Relaxed structures from a DFT study of W on Ga's site in GaP (F-43m)

They can include metastable forms, forms that only their symmetry keeps from distorting, and reference structures, such as a clean host or a free molecule. Many lattices were held, and may come from another functional.

A supercell with the defect (31 Ga, 32 P and 1 W atoms, charge -1), relaxed in r2SCAN:
64
Lattice="0 10.9335 0 -10.9335 0 0 0 0 10.9335" pbc="T T T"
Ga -5.466 -0.001 0
W 0 0 0
Ga -8.202 2.73 0.011
Ga -5.466 5.466 0
Ga 0 5.466 0
Ga -2.73 8.202 0.011
P -9.59 1.343 1.343
P -1.343 9.59 1.343
P -4.1 1.367 1.367
P -6.829 4.103 1.368
P -1.367 4.099 1.367
P -9.566 6.833 1.367
P -4.104 6.829 1.368
P -6.833 9.566 1.367
Ga -8.202 0.01 2.731
Ga -10.922 2.73 2.731
Ga -5.464 2.73 2.73
Ga -8.203 5.469 2.73
Ga -2.73 5.464 2.73
Ga -5.469 8.203 2.73
Ga -0.011 8.202 2.731
Ga -2.731 10.922 2.731
P -6.829 1.368 4.104
P -1.367 1.367 4.1
P -9.565 4.103 4.104
P -4.099 4.099 4.099
P -6.834 6.833 4.099
P -1.368 6.829 4.104
P -9.566 9.566 4.1
P -4.104 9.565 4.104
Ga -5.466 -0.001 5.467
Ga 0 -0.001 5.467
Ga -8.203 2.73 5.469
Ga -2.73 2.73 5.464
Ga -5.466 5.466 5.467
Ga 0 5.466 5.467
Ga -8.203 8.203 5.464
Ga -2.73 8.203 5.469
P -9.566 1.367 6.833
P -4.104 1.367 6.829
P -6.834 4.099 6.834
P -1.368 4.103 6.829
P -9.565 6.829 6.829
P -4.099 6.833 6.834
P -6.829 9.565 6.829
P -1.367 9.566 6.833
Ga -2.731 0.01 8.202
Ga -5.469 2.73 8.203
Ga -0.011 2.73 8.202
Ga -8.203 5.464 8.203
Ga -2.73 5.469 8.203
Ga -10.922 8.202 8.203
Ga -5.464 8.203 8.203
Ga -8.202 10.922 8.203
P -1.343 1.343 9.59
P -6.833 1.367 9.566
P -9.566 4.099 9.566
P -4.104 4.103 9.565
P -6.829 6.829 9.565
P -1.367 6.833 9.566
P -9.59 9.59 9.59
P -4.1 9.566 9.566
Ga -2.731 2.73 10.922
Ga -8.202 8.202 10.922

A supercell with the defect (107 Ga, 108 P and 1 W atoms, charge -1), relaxed in r2SCAN:
216
Lattice="0 16.4002 0 -16.4002 0 0 0 0 16.4002" pbc="T T T"
Ga -10.941 0 0
Ga -5.459 0 0
W 0 0 0
Ga -13.67 2.73 0.012
Ga -8.2 2.733 0
Ga -10.932 5.468 0.001
Ga -5.468 5.468 -0.001
Ga 0 5.459 0
Ga -13.667 8.2 0
Ga -8.2 8.2 0
Ga -2.733 8.2 0
Ga -10.932 10.932 -0.001
Ga -5.468 10.932 0.001
Ga 0 10.941 0
Ga -8.2 13.667 0
Ga -2.73 13.67 0.012
P -15.057 1.343 1.343
P -1.343 15.057 1.343
P -9.568 1.366 1.366
P -4.099 1.367 1.367
P -12.294 4.106 1.367
P -6.833 4.1 1.367
P -1.367 4.099 1.367
P -15.034 6.832 1.366
P -9.565 6.835 1.367
P -4.1 6.833 1.367
P -12.3 9.567 1.367
P -6.835 9.565 1.367
P -1.366 9.568 1.366
P -15.033 12.301 1.367
P -9.567 12.3 1.367
P -4.106 12.294 1.367
P -12.301 15.033 1.367
P -6.832 15.034 1.366
Ga -13.67 0.012 2.73
Ga -8.2 0 2.733
Ga -16.388 2.73 2.73
Ga -10.935 2.734 2.734
Ga -5.462 2.728 2.728
Ga -13.666 5.466 2.734
Ga -8.2 5.466 2.732
Ga -2.728 5.462 2.728
Ga -10.934 8.201 2.732
Ga -5.466 8.2 2.732
Ga 0 8.2 2.733
Ga -13.672 10.939 2.728
Ga -8.201 10.934 2.732
Ga -2.734 10.934 2.734
Ga -10.939 13.672 2.728
Ga -5.466 13.666 2.734
Ga -0.012 13.67 2.73
Ga -2.73 16.388 2.73
P -12.294 1.367 4.106
P -6.833 1.367 4.1
P -1.367 1.367 4.099
P -15.033 4.106 4.106
P -9.566 4.101 4.101
P -4.099 4.099 4.099
P -12.3 6.834 4.101
P -6.833 6.833 4.1
P -1.367 6.833 4.1
P -15.033 9.567 4.1
P -9.567 9.567 4.1
P -4.101 9.566 4.101
P -12.301 12.301 4.099
P -6.834 12.3 4.101
P -1.367 12.294 4.106
P -15.033 15.033 4.099
P -9.567 15.033 4.1
P -4.106 15.033 4.106
Ga -10.932 0.001 5.468
Ga -5.468 -0.001 5.468
Ga 0 0 5.459
Ga -13.666 2.734 5.466
Ga -8.2 2.732 5.466
Ga -2.728 2.728 5.462
Ga -10.934 5.466 5.466
Ga -5.464 5.464 5.464
Ga 0.001 5.468 5.468
Ga -13.668 8.201 5.466
Ga -8.2 8.2 5.466
Ga -2.732 8.2 5.466
Ga -10.936 10.936 5.464
Ga -5.466 10.934 5.466
Ga -0.001 10.932 5.468
Ga -13.672 13.672 5.462
Ga -8.201 13.668 5.466
Ga -2.734 13.666 5.466
P -15.034 1.366 6.832
P -9.565 1.367 6.835
P -4.1 1.367 6.833
P -12.3 4.101 6.834
P -6.833 4.1 6.833
P -1.367 4.1 6.833
P -15.033 6.835 6.835
P -9.567 6.834 6.833
P -4.1 6.833 6.833
P -12.3 9.567 6.833
P -6.833 9.567 6.833
P -1.367 9.565 6.835
P -15.033 12.3 6.833
P -9.567 12.3 6.833
P -4.101 12.3 6.834
P -12.3 15.033 6.833
P -6.835 15.033 6.835
P -1.366 15.034 6.832
Ga -13.667 0 8.2
Ga -8.2 0 8.2
Ga -2.733 0 8.2
Ga -10.934 2.732 8.201
Ga -5.466 2.732 8.2
Ga 0 2.733 8.2
Ga -13.668 5.466 8.201
Ga -8.2 5.466 8.2
Ga -2.732 5.466 8.2
Ga -10.934 8.2 8.2
Ga -5.466 8.2 8.2
Ga 0 8.2 8.2
Ga -13.668 10.934 8.2
Ga -8.2 10.934 8.2
Ga -2.732 10.934 8.201
Ga -10.934 13.668 8.2
Ga -5.466 13.668 8.201
Ga 0 13.667 8.2
P -12.3 1.367 9.567
P -6.835 1.367 9.565
P -1.366 1.366 9.568
P -15.033 4.1 9.567
P -9.567 4.1 9.567
P -4.101 4.101 9.566
P -12.3 6.833 9.567
P -6.833 6.834 9.567
P -1.367 6.835 9.565
P -15.033 9.565 9.565
P -9.567 9.567 9.567
P -4.1 9.567 9.567
P -12.3 12.3 9.566
P -6.833 12.3 9.567
P -1.367 12.3 9.567
P -15.034 15.034 9.568
P -9.565 15.033 9.565
P -4.1 15.033 9.567
Ga -10.932 -0.001 10.932
Ga -5.468 0.001 10.932
Ga 0 0 10.941
Ga -13.672 2.728 10.939
Ga -8.201 2.732 10.934
Ga -2.734 2.734 10.935
Ga -10.936 5.464 10.936
Ga -5.466 5.466 10.934
Ga -0.001 5.468 10.932
Ga -13.668 8.2 10.934
Ga -8.2 8.2 10.934
Ga -2.732 8.201 10.934
Ga -10.934 10.934 10.934
Ga -5.464 10.936 10.936
Ga 0.001 10.932 10.932
Ga -13.666 13.666 10.935
Ga -8.2 13.668 10.934
Ga -2.728 13.672 10.939
P -15.033 1.367 12.301
P -9.567 1.367 12.3
P -4.106 1.367 12.294
P -12.301 4.099 12.301
P -6.834 4.101 12.3
P -1.367 4.106 12.294
P -15.033 6.833 12.3
P -9.567 6.833 12.3
P -4.101 6.834 12.3
P -12.3 9.566 12.3
P -6.833 9.567 12.3
P -1.367 9.567 12.3
P -15.033 12.294 12.294
P -9.566 12.3 12.3
P -4.099 12.301 12.301
P -12.294 15.033 12.294
P -6.833 15.033 12.3
P -1.367 15.033 12.301
Ga -8.2 0 13.667
Ga -2.73 0.012 13.67
Ga -10.939 2.728 13.672
Ga -5.466 2.734 13.666
Ga -0.012 2.73 13.67
Ga -13.672 5.462 13.672
Ga -8.201 5.466 13.668
Ga -2.734 5.466 13.666
Ga -10.934 8.2 13.668
Ga -5.466 8.201 13.668
Ga 0 8.2 13.667
Ga -13.666 10.934 13.666
Ga -8.2 10.934 13.668
Ga -2.728 10.939 13.672
Ga -16.388 13.67 13.67
Ga -10.935 13.666 13.666
Ga -5.462 13.672 13.672
Ga -13.67 16.388 13.67
P -12.301 1.367 15.033
P -6.832 1.366 15.034
P -15.033 4.099 15.033
P -9.567 4.1 15.033
P -4.106 4.106 15.033
P -12.3 6.833 15.033
P -6.835 6.835 15.033
P -1.366 6.832 15.034
P -15.034 9.568 15.034
P -9.565 9.565 15.033
P -4.1 9.567 15.033
P -12.294 12.294 15.033
P -6.833 12.3 15.033
P -1.367 12.301 15.033
P -9.568 15.034 15.034
P -4.099 15.033 15.033
P -1.343 1.343 15.057
P -15.057 15.057 15.057
Ga -2.73 2.73 16.388
Ga -13.67 13.67 16.388

A supercell with the defect (31 Ga, 32 P and 1 W atoms, charge -1), relaxed in HSE06 with r2SCAN's correction to the forces for the k-mesh:
64
Lattice="0 10.9251 0 -10.9251 0 0 0 0 10.9251" pbc="T T T"
Ga -5.463 -0.001 0
W 0 0 0
Ga -8.198 2.727 0.013
Ga -5.463 5.462 0.001
Ga 0 5.462 0
Ga -2.728 8.197 0.014
P -9.58 1.345 1.344
P -1.342 9.583 1.342
P -4.096 1.366 1.366
P -6.824 4.101 1.366
P -1.366 4.097 1.366
P -9.559 6.83 1.366
P -4.1 6.825 1.366
P -6.828 9.559 1.366
Ga -8.198 0.011 2.729
Ga -10.914 2.727 2.729
Ga -5.461 2.728 2.728
Ga -8.197 5.465 2.728
Ga -2.728 5.46 2.728
Ga -5.465 8.197 2.729
Ga -0.014 8.197 2.728
Ga -2.728 10.912 2.728
P -6.824 1.368 4.1
P -1.366 1.366 4.096
P -9.557 4.101 4.1
P -4.096 4.097 4.096
P -6.828 6.829 4.096
P -1.366 6.825 4.1
P -9.559 9.559 4.096
P -4.1 9.559 4.1
Ga -5.463 -0.001 5.463
Ga 0 -0.001 5.463
Ga -8.198 2.727 5.466
Ga -2.728 2.728 5.461
Ga -5.463 5.462 5.463
Ga -0.001 5.462 5.463
Ga -8.197 8.197 5.461
Ga -2.729 8.197 5.465
P -9.559 1.366 6.829
P -4.1 1.368 6.824
P -6.829 4.096 6.829
P -1.366 4.101 6.824
P -9.557 6.825 6.824
P -4.096 6.829 6.828
P -6.824 9.559 6.824
P -1.366 9.559 6.828
Ga -2.729 0.011 8.198
Ga -5.466 2.727 8.198
Ga -0.013 2.728 8.197
Ga -8.198 5.459 8.198
Ga -2.728 5.465 8.197
Ga -10.914 8.196 8.198
Ga -5.461 8.197 8.197
Ga -8.198 10.912 8.198
P -1.344 1.345 9.58
P -6.829 1.366 9.559
P -9.559 4.096 9.559
P -4.1 4.101 9.557
P -6.824 6.825 9.557
P -1.366 6.83 9.559
P -9.58 9.581 9.58
P -4.096 9.559 9.559
Ga -2.729 2.728 10.914
Ga -8.198 8.196 10.914

A supercell with the defect (31 Ga, 32 P and 1 W atoms, charge -1), relaxed in PBEsol with r2SCAN's correction to the forces for the k-mesh:
64
Lattice="0 10.9486 0 -10.9486 0 0 0 0 10.9486" pbc="T T T"
Ga -5.475 0 0
Ga -8.215 2.733 0.01
Ga -5.476 5.473 0.002
Ga 0 5.474 0
Ga -2.735 8.213 0.007
W -0.005 10.944 0.005
P -9.613 1.336 1.333
P -1.339 9.61 1.339
P -4.105 1.37 1.367
P -6.84 4.109 1.371
P -1.367 4.107 1.367
P -9.578 6.844 1.367
P -4.108 6.841 1.369
P -6.842 9.581 1.367
Ga -8.215 0.01 2.732
Ga -10.939 2.734 2.732
Ga -5.473 2.732 2.735
Ga -8.216 5.476 2.735
Ga -2.734 5.471 2.734
Ga -5.478 8.215 2.734
Ga -0.007 8.213 2.735
Ga -2.736 10.942 2.736
P -6.84 1.37 4.109
P -1.367 1.37 4.105
P -9.579 4.109 4.109
P -4.104 4.105 4.104
P -6.843 6.844 4.104
P -1.369 6.841 4.108
P -9.578 9.582 4.105
P -4.108 9.579 4.108
Ga 0 0 5.475
Ga -8.215 2.734 5.478
Ga -2.735 2.732 5.473
Ga -5.475 5.474 5.475
Ga -0.002 5.473 5.476
Ga -8.216 8.213 5.472
Ga -2.734 8.215 5.478
Ga -5.476 10.947 5.476
P -9.579 1.369 6.842
P -4.109 1.37 6.84
P -6.843 4.106 6.843
P -1.371 4.109 6.84
P -9.579 6.84 6.84
P -4.104 6.844 6.843
P -6.84 9.577 6.84
P -1.367 9.581 6.842
Ga -2.732 0.01 8.215
Ga -5.478 2.734 8.215
Ga -0.01 2.733 8.215
Ga -8.215 5.471 8.215
Ga -2.735 5.476 8.216
Ga -10.938 8.217 8.215
Ga -5.472 8.213 8.216
Ga -8.215 10.938 8.215
P -1.333 1.336 9.613
P -6.842 1.369 9.579
P -9.579 4.106 9.579
P -4.109 4.109 9.579
P -6.84 6.84 9.579
P -1.367 6.844 9.578
P -9.613 9.616 9.613
P -4.105 9.582 9.578
Ga -2.732 2.734 10.939
Ga -8.215 8.217 10.939
